Relaxed structures: Sr3Au4Al2

In Sr3Au4Al2, one Au atom in 12 (3-fold site) was replaced by Cu, Ag or Pt. All runs used one cell of 27 atoms, in which the atoms and the lattice relaxed.

Sr3Au4Al2 (C2/m), relaxed in r2SCAN:
{"group": "C2/m", "cell": {"a": 11.644, "b": 4.599, "c": 9.063, "beta": 112.19}, "sites": [["Al", "4i", 0.1745, 0.5, 0.3407], ["Au", "4i", 0.111, 0, 0.4142], ["Au", "4i", 0.2209, 0.5, 0.0814], ["Sr", "2a", 0, 0, 0], ["Sr", "4i", 0.1244, 0.5, 0.6949]]}

Sr3Au4Al2 (C2/m), relaxed in PBEsol:
{"group": "C2/m", "cell": {"a": 11.385, "b": 4.569, "c": 8.92, "beta": 110.89}, "sites": [["Al", "4i", 0.1757, 0.5, 0.3445], ["Au", "4i", 0.1037, 0, 0.419], ["Au", "4i", 0.222, 0.5, 0.0814], ["Sr", "2a", 0, 0, 0], ["Sr", "4i", 0.1256, 0.5, 0.6968]]}

Sr3Au4Al2 (C2/m), relaxed in HSE06:
{"group": "C2/m", "cell": {"a": 11.62, "b": 4.641, "c": 9.107, "beta": 111.94}, "sites": [["Al", "4i", 0.1746, 0.5, 0.3415], ["Au", "4i", 0.1115, 0, 0.4147], ["Au", "4i", 0.2222, 0.5, 0.0823], ["Sr", "2a", 0, 0, 0], ["Sr", "4i", 0.1253, 0.5, 0.6947]]}

Cu substituting for Au (3-fold site) in Sr3Au4Al2 (C2/m), 1 in 12, relaxed in r2SCAN:
27
Lattice="5.8466 -6.838 -0.009 -5.8466 -6.838 0.009 3.3835 0 -8.3649" pbc="T T T"
Sr 3.394 -9.154 -8.363
Sr 3.394 -4.522 -8.363
Au -0.183 -9.034 -7.682
Au -0.183 -4.642 -7.682
Au 5.672 -6.838 -7.629
Sr 1.052 -6.838 -5.856
Sr 0.856 -11.254 -5.815
Sr 0.856 -2.422 -5.815
Al -1.662 -8.892 -5.504
Al -1.662 -4.784 -5.504
Al 4.411 -6.838 -5.349
Au 3.422 -9.173 -4.904
Au 3.422 -4.503 -4.904
Cu -2.942 -6.838 -4.816
Au 0.002 -9.154 -3.453
Au 6.294 -6.838 -3.523
Au 0.002 -4.522 -3.453
Al -1.069 -6.838 -3.151
Al 5.025 -8.987 -2.81
Al 5.025 -4.689 -2.81
Sr 2.522 -11.29 -2.541
Sr 2.359 -6.838 -2.54
Sr 2.522 -2.386 -2.541
Au -2.239 -6.838 -0.768
Au 3.544 -9.056 -0.666
Au 3.544 -4.62 -0.666
Sr 5.837 -6.838 -0.009

Cu substituting for Au (3-fold site) in Sr3Au4Al2 (C2/m), 1 in 12, relaxed in PBEsol:
27
Lattice="5.7111 -6.8061 0.0384 -5.7111 -6.8061 -0.0384 3.2375 0 -8.2952" pbc="T T T"
Sr 3.244 -9.105 -8.294
Sr 8.941 -6.806 -8.256
Sr 3.244 -4.508 -8.294
Au -0.216 -9.016 -7.652
Au -0.216 -4.596 -7.652
Au 5.499 -6.806 -7.555
Sr 0.787 -11.238 -5.786
Sr 0.956 -6.806 -5.823
Sr 0.787 -2.375 -5.786
Al -1.646 -8.885 -5.478
Al -1.646 -4.728 -5.478
Al 4.238 -6.806 -5.304
Au 3.2 -9.121 -4.814
Cu -2.894 -6.806 -4.797
Au 3.2 -4.491 -4.814
Au 0.077 -9.101 -3.479
Au 6.105 -6.806 -3.465
Au 0.077 -4.512 -3.479
Al -1.04 -6.806 -3.104
Al 4.867 -8.978 -2.773
Al 4.867 -4.634 -2.773
Sr 2.445 -11.267 -2.504
Sr 2.31 -6.806 -2.5
Sr 2.445 -2.345 -2.504
Au -2.225 -6.806 -0.77
Au 3.434 -9.038 -0.628
Au 3.434 -4.574 -0.628

Cu substituting for Au (3-fold site) in Sr3Au4Al2 (C2/m), 1 in 12, relaxed in HSE06:
27
Lattice="5.8303 -6.9176 -0.0081 -5.8303 -6.9176 0.0081 3.3727 0 -8.4197" pbc="T T T"
Sr 3.381 -9.258 -8.418
Sr 3.381 -4.577 -8.418
Au -0.164 -9.152 -7.731
Au 5.677 -6.918 -7.675
Au -0.164 -4.683 -7.731
Sr 1.023 -6.918 -5.891
Sr 0.846 -11.402 -5.846
Sr 0.846 -2.434 -5.846
Al -1.645 -9.033 -5.544
Al -1.645 -4.803 -5.544
Al 4.385 -6.918 -5.399
Au 3.407 -9.271 -4.922
Cu -2.909 -6.918 -4.876
Au 3.407 -4.565 -4.922
Au 0.004 -9.253 -3.49
Au 6.212 -6.918 -3.517
Au 0.004 -4.583 -3.49
Al -1.049 -6.918 -3.152
Al 5.011 -9.12 -2.826
Al 5.011 -4.715 -2.826
Sr 2.521 -11.436 -2.566
Sr 2.383 -6.918 -2.554
Sr 2.521 -2.4 -2.566
Au -2.259 -6.918 -0.78
Au 3.52 -9.175 -0.672
Au 3.52 -4.66 -0.672
Sr 5.825 -6.918 -0.01

Ag substituting for Au (3-fold site) in Sr3Au4Al2 (C2/m), 1 in 12, relaxed in r2SCAN:
27
Lattice="5.8133 -6.9235 -0.0115 -5.8133 -6.9235 0.0115 3.3694 0 -8.4067" pbc="T T T"
Sr 3.37 -9.232 -8.406
Sr 3.37 -4.615 -8.406
Au -0.154 -9.195 -7.729
Au 5.675 -6.923 -7.699
Au -0.154 -4.652 -7.729
Sr 0.867 -11.458 -5.854
Sr 0.867 -2.388 -5.854
Sr 0.917 -6.923 -5.83
Al -1.596 -9.201 -5.569
Al -1.596 -4.646 -5.569
Al 4.32 -6.923 -5.476
Au 3.32 -9.231 -4.926
Ag -2.752 -6.923 -4.866
Au 3.32 -4.616 -4.926
Au 0.02 -9.238 -3.483
Au 6.092 -6.923 -3.521
Au 0.02 -4.608 -3.483
Al 4.975 -9.167 -2.862
Al -0.908 -6.923 -2.87
Al 4.975 -4.68 -2.862
Sr 2.502 -11.463 -2.558
Sr 2.446 -6.923 -2.557
Sr 2.502 -2.384 -2.558
Au 3.533 -9.197 -0.685
Au -2.306 -6.923 -0.696
Au 3.533 -4.65 -0.685
Sr 5.826 -6.923 -0.047

Ag substituting for Au (3-fold site) in Sr3Au4Al2 (C2/m), 1 in 12, relaxed in PBEsol:
27
Lattice="5.6785 -6.8815 0.0416 -5.6785 -6.8815 -0.0416 3.2146 0 -8.3195" pbc="T T T"
Sr 3.216 -9.169 -8.317
Sr 3.216 -4.594 -8.317
Au -0.21 -9.162 -7.673
Au -0.21 -4.601 -7.673
Au 5.489 -6.882 -7.614
Sr 0.8 -11.435 -5.82
Sr 0.807 -6.882 -5.799
Sr 0.8 -2.328 -5.82
Al -1.582 -9.188 -5.491
Al -1.582 -4.575 -5.491
Al 4.123 -6.882 -5.424
Au 3.054 -9.168 -4.82
Ag -2.71 -6.882 -4.836
Au 3.054 -4.595 -4.82
Au 0.141 -9.175 -3.496
Au 5.896 -6.882 -3.474
Au 0.141 -4.589 -3.496
Al -0.876 -6.882 -2.852
Al 4.808 -9.157 -2.843
Al 4.808 -4.606 -2.843
Sr 2.416 -11.438 -2.505
Sr 2.401 -6.882 -2.505
Sr 2.416 -2.325 -2.505
Au 3.43 -9.166 -0.652
Au -2.276 -6.882 -0.698
Au 3.43 -4.597 -0.652
Sr 5.685 -6.882 0.003

Ag substituting for Au (3-fold site) in Sr3Au4Al2 (C2/m), 1 in 12, relaxed in HSE06:
27
Lattice="5.8069 -6.9867 -0.0084 -5.8069 -6.9867 0.0084 3.3611 0 -8.4594" pbc="T T T"
Au -0.149 -9.288 -7.772
Au -0.149 -4.686 -7.772
Au 5.68 -6.987 -7.742
Sr 0.857 -11.579 -5.888
Sr 0.888 -6.987 -5.865
Sr 0.857 -2.394 -5.888
Al -1.588 -9.308 -5.594
Al -1.588 -4.665 -5.594
Al 4.296 -6.987 -5.521
Au 3.3 -9.309 -4.951
Au 3.3 -4.664 -4.951
Ag -2.716 -6.987 -4.904
Au 0.029 -9.317 -3.511
Au 6.038 -6.987 -3.538
Au 0.029 -4.657 -3.511
Al 4.965 -9.27 -2.889
Al -0.887 -6.987 -2.875
Al 4.965 -4.704 -2.889
Sr 2.503 -11.581 -2.576
Sr 2.469 -6.987 -2.574
Sr 2.503 -2.393 -2.576
Au 3.521 -9.291 -0.694
Au -2.321 -6.987 -0.706
Au 3.521 -4.682 -0.694
Sr 0 -9.313 0
Sr 5.819 -6.987 -0.048
Sr 0 -4.661 0

Pt substituting for Au (3-fold site) in Sr3Au4Al2 (C2/m), 1 in 12, relaxed in r2SCAN:
27
Lattice="5.884 -6.7885 -0.0177 -5.884 -6.7885 0.0177 3.4172 0 -8.3877" pbc="T T T"
Sr 9.273 -6.788 -8.356
Au -0.17 -8.992 -7.702
Au 5.706 -6.788 -7.668
Au -0.17 -4.585 -7.702
Sr 1.035 -6.788 -5.862
Sr 0.884 -11.206 -5.822
Sr 0.884 -2.371 -5.822
Al -1.639 -8.837 -5.526
Al -1.639 -4.74 -5.526
Al 4.408 -6.788 -5.411
Au 3.43 -9.112 -4.924
Au 3.43 -4.465 -4.924
Pt -2.876 -6.788 -4.848
Au 0.04 -9.092 -3.454
Au 6.282 -6.788 -3.539
Au 0.04 -4.485 -3.454
Al -1.051 -6.788 -3.132
Al 5.038 -8.928 -2.813
Al 5.038 -4.649 -2.813
Sr 2.532 -11.233 -2.551
Sr 2.393 -6.788 -2.562
Sr 2.532 -2.344 -2.551
Au 3.568 -9 -0.673
Au -2.243 -6.788 -0.746
Au 3.568 -4.577 -0.673
Sr 0.007 -9.079 -0.002
Sr 0.007 -4.498 -0.002

Pt substituting for Au (3-fold site) in Sr3Au4Al2 (C2/m), 1 in 12, relaxed in PBEsol:
27
Lattice="5.7557 -6.7587 0.0236 -5.7557 -6.7587 -0.0236 3.284 0 -8.3121" pbc="T T T"
Sr 3.263 0 -8.257
Au -0.198 -8.973 -7.66
Au -0.198 -4.545 -7.66
Au 5.556 -6.759 -7.597
Sr 0.82 -11.191 -5.785
Sr 0.944 -6.759 -5.82
Sr 0.82 -2.327 -5.785
Al -1.626 -8.837 -5.486
Al -1.626 -4.68 -5.486
Al 4.243 -6.759 -5.377
Au 3.214 -9.06 -4.837
Pt -2.826 -6.759 -4.814
Au 3.214 -4.458 -4.837
Au 0.123 -9.037 -3.471
Au 6.088 -6.759 -3.488
Au 0.123 -4.481 -3.471
Al -1.015 -6.759 -3.075
Al 4.892 -8.932 -2.783
Al 4.892 -4.585 -2.783
Sr 2.458 -11.22 -2.515
Sr 2.359 -6.759 -2.524
Sr 2.458 -2.298 -2.515
Au -2.228 -6.759 -0.739
Au 3.465 -8.986 -0.641
Au 3.465 -4.532 -0.641
Sr 0.006 -9.033 -0.005
Sr 0.006 -4.485 -0.005

Pt substituting for Au (3-fold site) in Sr3Au4Al2 (C2/m), 1 in 12, relaxed in HSE06:
27
Lattice="5.8752 -6.8423 -0.0101 -5.8752 -6.8423 0.0101 3.401 0 -8.4391" pbc="T T T"
Sr 9.245 -6.842 -8.397
Au -0.163 -9.062 -7.753
Au -0.163 -4.623 -7.753
Au 5.691 -6.842 -7.694
Sr 0.867 -11.294 -5.854
Sr 1.028 -6.842 -5.906
Sr 0.867 -2.39 -5.854
Al -1.646 -8.894 -5.568
Al -1.646 -4.79 -5.568
Al 4.399 -6.842 -5.417
Au 3.432 -9.191 -4.941
Pt -2.886 -6.842 -4.896
Au 3.432 -4.493 -4.941
Au 0.023 -9.169 -3.485
Au 6.274 -6.842 -3.549
Au 0.023 -4.515 -3.485
Al -1.062 -6.842 -3.193
Al 5.029 -8.994 -2.818
Al 5.029 -4.691 -2.818
Sr 2.536 -11.323 -2.569
Sr 2.386 -6.842 -2.572
Sr 2.536 -2.361 -2.569
Au -2.24 -6.842 -0.772
Au 3.542 -9.069 -0.673
Au 3.542 -4.615 -0.673
Sr 0.008 -9.162 0
Sr 0.008 -4.523 0
